Relaxed structures: Sn2GeSi

Biaxial strain was applied to Sn2GeSi in the (001) plane. Positive strain is tensile. Indices refer to the conventional cell of the ordered crystal (Pmm2). On the tetragonal axes of the simpler crystal in which Ge and Sn aren't told apart, (001) is of the type {001}. The atoms and the rest of the lattice relaxed, so that the only stress is the imposed one.

Sn2GeSi (Pmm2), -0.5% biaxial strain in the (001) plane, relaxed in LDA (GPAW):
{"group": "Pmm2", "cell": {"a": 4.171, "b": 4.224, "c": 6.057}, "sites": [["Ge", "1a", 0, 0, 0.5202], ["Si", "1c", 0.5, 0, 0.7347], ["Sn", "1b", 0, 0.5, 0.2684], ["Sn", "1d", 0.5, 0.5, 0.9767]]}

Sn2GeSi (Pmm2), +0.5% biaxial strain in the (001) plane, relaxed in LDA (GPAW):
{"group": "Pmm2", "cell": {"a": 4.213, "b": 4.266, "c": 6.001}, "sites": [["Ge", "1a", 0, 0, 0.5202], ["Si", "1c", 0.5, 0, 0.7348], ["Sn", "1b", 0, 0.5, 0.2684], ["Sn", "1d", 0.5, 0.5, 0.9766]]}

Sn2GeSi (Pmm2), +1% biaxial strain in the (001) plane, other dimensions held, relaxed in LDA (GPAW):
{"group": "Pmm2", "cell": {"a": 4.234, "b": 4.287, "c": 6.029}, "sites": [["Ge", "1a", 0, 0, 0.5201], ["Si", "1c", 0.5, 0, 0.7349], ["Sn", "1b", 0, 0.5, 0.2683], ["Sn", "1d", 0.5, 0.5, 0.9767]]}
